Relaxed structures: Sn7S6Se

Biaxial strain was applied to Sn7S6Se in the (11-20) plane. Positive strain is tensile. Indices refer to the conventional cell of the ordered crystal (R-3). On the cubic axes of the simpler crystal in which S and Se aren't told apart, (11-20) is of the type {321}. The atoms and the rest of the lattice relaxed, so that the only stress is the imposed one.

Sn7S6Se (R-3), relaxed in PBEsol (VASP):
{"group": "R-3", "cell": {"a": 10.792, "c": 10.009}, "sites": [["S", "18f", 0.0489, 0.2364, 0.169], ["Se", "3b", 0, 0, 0.5], ["Sn", "3a", 0, 0, 0], ["Sn", "18f", 0.0473, 0.242, 0.6702]]}

Sn7S6Se (R-3), relaxed in mBEEF (VASP):
{"group": "R-3", "cell": {"a": 10.94, "c": 10.219}, "sites": [["S", "18f", 0.0463, 0.2314, 0.1723], ["Se", "3b", 0, 0, 0.5], ["Sn", "3a", 0, 0, 0], ["Sn", "18f", 0.0434, 0.2348, 0.6769]]}

Sn7S6Se (R-3), +0.75% biaxial strain in the (11-20) plane, relaxed in PBEsol (VASP):
{"group": "P-1", "cell": {"a": 7.041, "b": 7.082, "c": 7.121, "alpha": 99.55, "beta": 99.69, "gamma": 98.72}, "sites": [["S", "2i", 0.0676, 0.6436, 0.7822], ["S", "2i", 0.2178, 0.933, 0.3565], ["S", "2i", 0.3568, 0.2181, 0.933], ["Se", "1h", 0.5, 0.5, 0.5], ["Sn", "1a", 0, 0, 0], ["Sn", "2i", 0.135, 0.2825, 0.5713], ["Sn", "2i", 0.2823, 0.5716, 0.135], ["Sn", "2i", 0.4286, 0.8651, 0.7176]]}

Sn7S6Se (R-3), +0.75% biaxial strain in the (11-20) plane, relaxed in r2SCAN (VASP):
{"group": "P-1", "cell": {"a": 7.129, "b": 7.163, "c": 7.203, "alpha": 99.5, "beta": 99.63, "gamma": 98.72}, "sites": [["S", "2i", 0.0632, 0.6427, 0.7811], ["S", "2i", 0.2192, 0.9372, 0.3568], ["S", "2i", 0.3574, 0.2192, 0.9372], ["Se", "1h", 0.5, 0.5, 0.5], ["Sn", "1a", 0, 0, 0], ["Sn", "2i", 0.1334, 0.2819, 0.566], ["Sn", "2i", 0.2816, 0.5666, 0.1331], ["Sn", "2i", 0.4338, 0.8671, 0.7182]]}

Sn7S6Se (R-3), +1.5% biaxial strain in the (11-20) plane, relaxed in PBEsol (VASP):
{"group": "P-1", "cell": {"a": 7.015, "b": 7.096, "c": 7.174, "alpha": 99.56, "beta": 99.84, "gamma": 97.9}, "sites": [["S", "2i", 0.0676, 0.6436, 0.7822], ["S", "2i", 0.2177, 0.9335, 0.3564], ["S", "2i", 0.3571, 0.2185, 0.9335], ["Se", "1h", 0.5, 0.5, 0.5], ["Sn", "1a", 0, 0, 0], ["Sn", "2i", 0.135, 0.2825, 0.5708], ["Sn", "2i", 0.2821, 0.5714, 0.1348], ["Sn", "2i", 0.4291, 0.8653, 0.7176]]}

Sn7S6Se (R-3), +1.5% biaxial strain in the (11-20) plane, relaxed in r2SCAN (VASP):
{"group": "P-1", "cell": {"a": 7.114, "b": 7.177, "c": 7.257, "alpha": 99.51, "beta": 99.77, "gamma": 97.97}, "sites": [["S", "2i", 0.0604, 0.6415, 0.7807], ["S", "2i", 0.2203, 0.9397, 0.3563], ["S", "2i", 0.3575, 0.2192, 0.9397], ["Se", "1h", 0.5, 0.5, 0.5], ["Sn", "1a", 0, 0, 0], ["Sn", "2i", 0.1332, 0.2816, 0.563], ["Sn", "2i", 0.2804, 0.5642, 0.1326], ["Sn", "2i", 0.4368, 0.8688, 0.7192]]}

Sn7S6Se (R-3), +2.25% biaxial strain in the (11-20) plane, relaxed in PBEsol (VASP):
{"group": "P-1", "cell": {"a": 6.99, "b": 7.11, "c": 7.227, "alpha": 99.58, "beta": 99.99, "gamma": 97.09}, "sites": [["S", "2i", 0.0675, 0.6435, 0.7822], ["S", "2i", 0.2178, 0.9342, 0.3563], ["S", "2i", 0.3574, 0.2188, 0.9341], ["Se", "1h", 0.5, 0.5, 0.5], ["Sn", "1a", 0, 0, 0], ["Sn", "2i", 0.1348, 0.2825, 0.5701], ["Sn", "2i", 0.2818, 0.5711, 0.1345], ["Sn", "2i", 0.4297, 0.8657, 0.7177]]}

Sn7S6Se (R-3), +2.25% biaxial strain in the (11-20) plane, relaxed in r2SCAN (VASP):
{"group": "P-1", "cell": {"a": 7.112, "b": 7.19, "c": 7.31, "alpha": 99.51, "beta": 99.89, "gamma": 97.32}, "sites": [["S", "2i", 0.0553, 0.639, 0.7801], ["S", "2i", 0.2222, 0.9427, 0.355], ["S", "2i", 0.3569, 0.2182, 0.9428], ["Se", "1h", 0.5, 0.5, 0.5], ["Sn", "1a", 0, 0, 0], ["Sn", "2i", 0.1339, 0.2816, 0.559], ["Sn", "2i", 0.2787, 0.5606, 0.1324], ["Sn", "2i", 0.4412, 0.8718, 0.7211]]}

Sn7S6Se (R-3), +2.25% biaxial strain in the (11-20) plane, relaxed in mBEEF (VASP):
{"group": "P-1", "cell": {"a": 7.209, "b": 7.225, "c": 7.325, "alpha": 99.62, "beta": 99.51, "gamma": 97.97}, "sites": [["S", "2i", 0.0448, 0.6362, 0.78], ["S", "2i", 0.2204, 0.947, 0.3511], ["S", "2i", 0.3575, 0.2157, 0.9508], ["Se", "1h", 0.5, 0.5, 0.5], ["Sn", "1a", 0, 0, 0], ["Sn", "2i", 0.1332, 0.2805, 0.5433], ["Sn", "2i", 0.279, 0.5543, 0.1339], ["Sn", "2i", 0.4562, 0.8791, 0.7304]]}

Sn7S6Se (R-3), +2.25% biaxial strain in the (11-20) plane, other dimensions held, relaxed in PBEsol (VASP):
{"group": "P-1", "cell": {"a": 7.134, "b": 7.134, "c": 7.227, "alpha": 99.67, "beta": 99.67, "gamma": 98.28}, "sites": [["S", "2i", 0.0665, 0.7822, 0.6437], ["S", "2i", 0.2179, 0.357, 0.9339], ["S", "2i", 0.3569, 0.9333, 0.2179], ["Se", "1h", 0.5, 0.5, 0.5], ["Sn", "1a", 0, 0, 0], ["Sn", "2i", 0.1339, 0.5693, 0.282], ["Sn", "2i", 0.2825, 0.1346, 0.5694], ["Sn", "2i", 0.4298, 0.7179, 0.8653]]}

Sn7S6Se (R-3), +2.25% biaxial strain in the (11-20) plane, other dimensions held, relaxed in r2SCAN (VASP):
{"group": "P-1", "cell": {"a": 7.217, "b": 7.217, "c": 7.31, "alpha": 99.61, "beta": 99.61, "gamma": 98.23}, "sites": [["S", "2i", 0.0544, 0.7785, 0.6454], ["S", "2i", 0.2179, 0.3574, 0.9477], ["S", "2i", 0.3608, 0.9493, 0.2209], ["Se", "1h", 0.5, 0.5, 0.5], ["Sn", "1a", 0, 0, 0], ["Sn", "2i", 0.1277, 0.5536, 0.2767], ["Sn", "2i", 0.2794, 0.1323, 0.5533], ["Sn", "2i", 0.4441, 0.7224, 0.8676]]}
